Relaxed structures: VGa2Al8

In VGa2Al8, one Ga atom in 6 was replaced by Zn or Tl. All runs used one cell of 33 atoms, in which the atoms and the lattice relaxed.

VGa2Al8 (P-1), relaxed in r2SCAN:
{"group": "P-1", "cell": {"a": 3.817, "b": 6.516, "c": 7.347, "alpha": 102.29, "beta": 104.64, "gamma": 90.19}, "sites": [["Al", "2i", 0.0894, 0.4227, 0.1795], ["Al", "2i", 0.1751, 0.891, 0.355], ["Al", "2i", 0.3672, 0.8423, 0.7317], ["Al", "2i", 0.46, 0.2735, 0.9173], ["Ga", "2i", 0.2869, 0.3892, 0.5714], ["V", "1a", 0, 0, 0]]}

VGa2Al8 (P-1), relaxed in HSE06:
{"group": "P-1", "cell": {"a": 3.829, "b": 6.596, "c": 7.335, "alpha": 101.99, "beta": 104.62, "gamma": 90.14}, "sites": [["Al", "2i", 0.0885, 0.4154, 0.1783], ["Al", "2i", 0.1734, 0.8886, 0.354], ["Al", "2i", 0.3687, 0.847, 0.7333], ["Al", "2i", 0.4609, 0.2708, 0.9178], ["Ga", "2i", 0.29, 0.3956, 0.5769], ["V", "1a", 0, 0, 0]]}

Zn substituting for Ga in VGa2Al8 (P-1), 1 in 6, relaxed in r2SCAN:
33
Lattice="-1.4504 3.8371 6.3506 -5.6734 1.9129 -6.3471 -7.0766 -5.6928 -0.0285" pbc="T T T"
Al -11.072 -1.878 -5.365
Al -6.649 0.004 -4.62
Ga -9.268 0.029 -3.89
Al -5.008 1.915 -3.674
Al -7.77 -1.89 -2.709
Al -7.767 1.933 -2.695
Ga -10.569 -1.901 -2.511
Ga -3.485 0.043 -2.503
Al -6.113 0.026 -1.753
Al -6.13 3.849 -1.743
Al -8.776 -3.772 -1.029
Al -8.773 0.029 -1.017
Al -4.407 -1.876 -0.707
Al -11.507 0.045 -0.696
Al -4.432 1.937 -0.674
V -7.089 -1.876 -0.012
V -7.105 1.934 -0.004
Al -9.776 -1.863 0.688
Al -2.683 0.001 0.671
Al -9.788 1.929 0.693
Al -5.425 0.024 0.995
Al -5.439 3.848 1.011
Al -8.068 -3.786 1.706
Al -8.104 0.033 1.739
Zn -10.709 0.054 2.437
Ga -3.614 1.916 2.469
Al -6.418 -1.88 2.67
Al -6.434 1.937 2.683
Al -9.226 -1.845 3.635
Ga -4.927 0.03 3.878
Al -7.555 0.048 4.594
Al -3.12 1.92 5.342
V -8.529 -1.856 6.312

Zn substituting for Ga in VGa2Al8 (P-1), 1 in 6, relaxed in PBEsol:
33
Lattice="-1.4516 3.8422 6.3777 -5.668 1.9162 -6.3725 -7.0673 -5.6948 -0.0284" pbc="T T T"
Al -11.056 -1.876 -5.392
Al -6.641 0.005 -4.646
Ga -9.257 0.034 -3.903
Al -5.001 1.918 -3.707
Al -7.762 -1.887 -2.704
Al -7.76 1.938 -2.688
Ga -10.558 -1.901 -2.525
Ga -3.482 0.047 -2.515
Al -6.107 0.03 -1.753
Al -6.127 3.856 -1.743
Al -8.77 -3.771 -1.027
Al -8.767 0.032 -1.015
Al -4.406 -1.875 -0.71
Al -11.501 0.052 -0.702
Al -4.433 1.943 -0.673
V -7.083 -1.875 -0.012
V -7.1 1.939 -0.002
Al -9.764 -1.858 0.694
Al -2.678 0 0.672
Al -9.777 1.93 0.702
Al -5.418 0.027 0.996
Al -5.433 3.858 1.011
Al -8.057 -3.788 1.706
Al -8.094 0.035 1.743
Zn -10.689 0.057 2.457
Ga -3.61 1.918 2.482
Al -6.41 -1.881 2.665
Al -6.427 1.944 2.678
Al -9.219 -1.842 3.669
Ga -4.924 0.034 3.892
Al -7.552 0.055 4.622
Al -3.123 1.921 5.369
V -8.522 -1.853 6.338

Zn substituting for Ga in VGa2Al8 (P-1), 1 in 6, relaxed in HSE06:
33
Lattice="-1.4451 3.8506 6.4278 -5.6766 1.9276 -6.4346 -7.0659 -5.7099 -0.034" pbc="T T T"
Al -11.069 -1.874 -5.475
Al -6.64 0.008 -4.704
Ga -9.231 0.037 -3.906
Al -5.01 1.929 -3.775
Al -7.771 -1.89 -2.703
Al -7.764 1.948 -2.691
Ga -10.589 -1.899 -2.59
Ga -3.516 0.049 -2.575
Al -6.117 0.034 -1.765
Al -6.137 3.877 -1.758
Al -8.765 -3.781 -1.02
Al -8.759 0.035 -1.007
Al -4.408 -1.876 -0.737
Al -11.5 0.062 -0.737
Al -4.435 1.955 -0.695
V -7.08 -1.883 -0.019
V -7.099 1.95 -0.012
Al -9.76 -1.87 0.701
Al -2.677 -0.004 0.687
Al -9.773 1.939 0.708
Al -5.425 0.03 0.972
Al -5.44 3.875 0.986
Al -8.048 -3.801 1.701
Al -8.085 0.034 1.742
Zn -10.672 0.057 2.491
Ga -3.579 1.922 2.537
Al -6.399 -1.887 2.648
Al -6.42 1.951 2.661
Al -9.223 -1.848 3.723
Ga -4.949 0.034 3.879
Al -7.555 0.055 4.657
Al -3.108 1.921 5.436
V -8.513 -1.858 6.382

Tl substituting for Ga in VGa2Al8 (P-1), 1 in 6, relaxed in r2SCAN:
33
Lattice="-1.4622 3.8592 6.4339 -5.6916 1.9434 -6.4362 -7.104 -5.7426 -0.0113" pbc="T T T"
Al -11.158 -1.857 -5.459
Al -6.679 -0.02 -4.68
Ga -9.293 -0.001 -3.925
Al -5.109 1.934 -3.717
Al -7.732 -1.836 -2.656
Al -7.839 1.958 -2.711
Ga -10.686 -1.811 -2.479
Ga -3.554 -0.054 -2.456
Al -6.144 0.073 -1.741
Al -6.158 3.825 -1.735
Al -8.745 -3.868 -0.97
Al -8.822 0.044 -1.017
Al -4.449 -1.899 -0.701
Al -11.609 0.075 -0.748
Al -4.426 1.942 -0.706
V -7.114 -1.868 -0.008
V -7.145 1.95 -0.003
V -7.147 5.775 0.015
Al -9.795 -1.944 0.585
Al -9.835 2.012 0.581
Al -2.669 -0.007 0.758
Al -5.417 0.04 1.009
Al -5.484 3.845 0.99
Al -8.055 0.035 1.695
Al -8.1 -3.797 1.762
Tl -10.752 0.042 2.482
Ga -3.616 1.977 2.505
Al -6.451 -1.88 2.687
Al -6.476 1.949 2.701
Al -9.134 -1.941 3.754
Ga -4.962 0.04 3.895
Al -7.587 0.059 4.656
Al -3.136 1.969 5.415

Tl substituting for Ga in VGa2Al8 (P-1), 1 in 6, relaxed in PBEsol:
33
Lattice="-1.4598 3.864 6.4612 -5.6802 1.9413 -6.4603 -7.0941 -5.7497 -0.0117" pbc="T T T"
Al -11.14 -1.869 -5.479
Al -6.668 -0.026 -4.708
Ga -9.277 -0.004 -3.94
Al -5.105 1.93 -3.742
Al -7.718 -1.841 -2.655
Al -7.828 1.959 -2.707
Ga -10.666 -1.816 -2.49
Ga -3.544 -0.062 -2.462
Al -6.133 0.075 -1.737
Al -6.145 3.823 -1.728
Al -8.732 -3.874 -0.975
Al -8.811 0.042 -1.022
Al -4.444 -1.903 -0.69
Al -11.59 0.069 -0.735
Al -4.417 1.942 -0.702
V -7.103 -1.867 -0.01
V -7.133 1.953 -0.001
V -7.135 5.77 0.017
Al -9.777 -1.943 0.582
Al -9.817 2.006 0.583
Al -2.66 -0.006 0.757
Al -5.405 0.042 1.013
Al -5.469 3.847 0.999
Al -8.045 0.032 1.688
Al -8.088 -3.799 1.759
Tl -10.736 0.038 2.501
Ga -3.611 1.983 2.514
Al -6.441 -1.881 2.682
Al -6.469 1.948 2.701
Al -9.114 -1.942 3.781
Ga -4.956 0.039 3.911
Al -7.573 0.059 4.688
Al -3.136 1.972 5.439

Tl substituting for Ga in VGa2Al8 (P-1), 1 in 6, relaxed in HSE06:
33
Lattice="-1.4404 3.8705 6.543 -5.6875 1.9452 -6.5614 -7.0716 -5.7471 -0.0355" pbc="T T T"
Al -11.132 -1.865 -5.601
Al -6.67 -0.043 -4.811
Ga -9.238 -0.004 -3.972
Al -5.136 1.932 -3.842
Al -7.678 -1.834 -2.683
Al -7.809 1.97 -2.735
Ga -10.686 -1.81 -2.618
Ga -3.579 -0.057 -2.563
Al -6.12 0.097 -1.756
Al -6.14 3.819 -1.74
Al -8.702 -3.871 -0.997
Al -8.779 0.043 -1.049
Al -11.564 0.076 -0.788
Al -4.431 -1.891 -0.723
Al -4.404 1.955 -0.712
V -7.082 -1.866 -0.035
V -7.116 1.955 -0.019
V -7.124 5.79 -0.001
Al -9.755 -1.934 0.561
Al -9.8 2.004 0.551
Al -2.644 -0.006 0.783
Al -5.396 0.043 0.989
Al -5.469 3.865 0.983
Al -8.025 0.037 1.649
Al -8.064 -3.784 1.744
Tl -10.673 0.048 2.548
Ga -3.572 1.993 2.589
Al -6.435 -1.869 2.666
Al -6.462 1.946 2.685
Al -9.048 -1.932 3.839
Ga -4.951 0.044 3.903
Al -7.532 0.076 4.746
Al -3.102 1.986 5.527
